Relaxed structures: Y2NBi

The outermost plane of Y on both faces of a (100) film of Y2NBi was replaced by Al, La or Lu. The film has 20 atoms in its cell. They relaxed, at the in-plane lattice that an earlier step gave it.

A (100) film of Y2NBi, about 11 Å thick (on the ordered crystal's own axes), relaxed in PBEsol:
20
Lattice="4.5077 0 0 0 8.9288 0 0 0 22.0158" pbc="T T F"
Y 2.254 0.183 6.438
Bi 0 2.783 6.365
N 0 8.128 6.586
Y 0 6.014 6.827
N 2.254 0.642 8.636
Y 0 0.028 8.729
Y 2.254 2.866 8.693
Bi 2.254 6.125 8.859
Y 2.254 0.042 11.008
Bi 0 2.737 11.008
Y 0 6.076 11.008
N 0 8.272 11.008
Bi 2.254 6.125 13.157
Y 0 0.028 13.286
Y 2.254 2.866 13.322
N 2.254 0.642 13.379
Y 0 6.014 15.189
N 0 8.128 15.43
Y 2.254 0.183 15.578
Bi 0 2.783 15.651

A (100) film of Y2NBi, about 11 Å thick (on the ordered crystal's own axes), relaxed in r2SCAN:
20
Lattice="4.5077 0 0 0 8.9288 0 0 0 22.0158" pbc="T T F"
Bi 0 2.802 6.266
Y 2.254 0.222 6.364
N 0 8.119 6.522
Y 0 5.998 6.762
N 2.254 0.648 8.59
Y 2.254 2.879 8.646
Y 0 8.922 8.69
Bi 2.254 6.108 8.82
Y 2.254 0.074 11.008
Bi 0 2.745 11.008
Y 0 6.054 11.008
N 0 8.256 11.008
Bi 2.254 6.108 13.195
Y 0 8.922 13.326
N 2.254 0.648 13.425
Y 2.254 2.879 13.37
Y 0 5.998 15.254
N 0 8.119 15.494
Y 2.254 0.222 15.652
Bi 0 2.802 15.75

A (100) film of Y2NBi, about 11 Å thick (on the ordered crystal's own axes), with Al for the outermost Y, relaxed in PBEsol:
20
Lattice="4.5077 0 0 0 8.9288 0 0 0 22.2878" pbc="T T F"
Bi 0 2.593 6.469
N 0 8.171 6.796
Al 2.254 0.409 6.932
Y 0 6.088 6.869
N 2.254 0.631 8.84
Y 0 0.02 8.854
Y 2.254 2.864 8.865
Bi 2.254 6.084 8.952
Bi 0 2.73 11.144
Y 0 6.033 11.144
N 0 8.217 11.144
Y 2.254 8.896 11.144
Bi 2.254 6.084 13.336
Y 0 0.02 13.434
N 2.254 0.631 13.448
Y 2.254 2.864 13.422
Al 2.254 0.409 15.356
Y 0 6.088 15.419
N 0 8.171 15.492
Bi 0 2.593 15.818

A (100) film of Y2NBi, about 11 Å thick (on the ordered crystal's own axes), with Al for the outermost Y, relaxed in r2SCAN:
20
Lattice="4.5077 0 0 0 8.9288 0 0 0 22.2878" pbc="T T F"
Bi 0 2.599 6.383
N 0 8.142 6.745
Y 0 6.06 6.801
Al 2.254 0.511 6.881
N 2.254 0.638 8.785
Y 2.254 2.88 8.845
Y 0 8.902 8.805
Bi 2.254 6.063 8.913
Y 2.254 0.004 11.144
Bi 0 2.722 11.144
Y 0 6.012 11.144
N 0 8.197 11.144
Y 2.254 2.88 13.443
Bi 2.254 6.063 13.375
N 2.254 0.638 13.503
Y 0 8.902 13.483
Al 2.254 0.511 15.407
Y 0 6.06 15.486
N 0 8.142 15.543
Bi 0 2.599 15.905

A (100) film of Y2NBi, about 11 Å thick (on the ordered crystal's own axes), with La for the outermost Y, relaxed in PBEsol:
20
Lattice="4.5077 0 0 0 8.9288 0 0 0 22.2878" pbc="T T F"
La 2.254 0.181 6.375
Bi 0 2.831 6.511
N 0 8.073 6.684
Y 0 5.965 7.015
Y 0 0.016 8.846
N 2.254 0.659 8.769
Y 2.254 2.869 8.847
Bi 2.254 6.142 9.014
Y 2.254 0.066 11.144
Bi 0 2.748 11.144
Y 0 6.089 11.144
N 0 8.291 11.144
Bi 2.254 6.142 13.274
Y 0 0.016 13.441
Y 2.254 2.869 13.441
N 2.254 0.659 13.519
Y 0 5.965 15.273
N 0 8.073 15.603
Bi 0 2.831 15.777
La 2.254 0.181 15.913

A (100) film of Y2NBi, about 11 Å thick (on the ordered crystal's own axes), with La for the outermost Y, relaxed in r2SCAN:
20
Lattice="4.5077 0 0 0 8.9288 0 0 0 22.2878" pbc="T T F"
La 2.254 0.207 6.289
Bi 0 2.851 6.408
N 0 8.065 6.614
Y 0 5.95 6.952
N 2.254 0.666 8.732
Y 2.254 2.879 8.796
Y 0 8.915 8.806
Bi 2.254 6.125 8.976
Y 2.254 0.1 11.144
Bi 0 2.764 11.144
Y 0 6.069 11.144
N 0 8.277 11.144
Bi 2.254 6.125 13.311
Y 2.254 2.879 13.492
Y 0 8.915 13.482
N 2.254 0.666 13.556
Y 0 5.95 15.336
N 0 8.065 15.674
Bi 0 2.851 15.879
La 2.254 0.207 15.999

A (100) film of Y2NBi, about 11 Å thick (on the ordered crystal's own axes), with Lu for the outermost Y, relaxed in PBEsol:
20
Lattice="4.5077 0 0 0 8.9288 0 0 0 22.2878" pbc="T T F"
Bi 0 2.756 6.496
Lu 2.254 0.177 6.643
N 0 8.152 6.735
Y 0 6.035 6.943
N 2.254 0.634 8.77
Y 2.254 2.865 8.817
Y 0 0.038 8.875
Bi 2.254 6.123 8.986
Y 2.254 0.033 11.144
Bi 0 2.735 11.144
Y 0 6.071 11.144
N 0 8.266 11.144
Bi 2.254 6.123 13.302
Y 0 0.038 13.413
N 2.254 0.634 13.518
Y 2.254 2.865 13.471
Y 0 6.035 15.345
Lu 2.254 0.177 15.645
N 0 8.152 15.553
Bi 0 2.756 15.792

A (100) film of Y2NBi, about 11 Å thick (on the ordered crystal's own axes), with Lu for the outermost Y, relaxed in r2SCAN:
20
Lattice="4.5077 0 0 0 8.9288 0 0 0 22.2878" pbc="T T F"
Bi 0 2.775 6.4
Lu 2.254 0.219 6.575
N 0 8.145 6.676
Y 0 6.02 6.877
N 2.254 0.64 8.722
Y 0 0.002 8.836
Y 2.254 2.879 8.77
Bi 2.254 6.105 8.948
Y 2.254 0.064 11.144
Bi 0 2.739 11.144
Y 0 6.048 11.144
N 0 8.249 11.144
Bi 2.254 6.105 13.34
Y 0 0.002 13.451
Y 2.254 2.879 13.518
N 2.254 0.64 13.565
Y 0 6.02 15.411
N 0 8.145 15.612
Lu 2.254 0.219 15.712
Bi 0 2.775 15.888
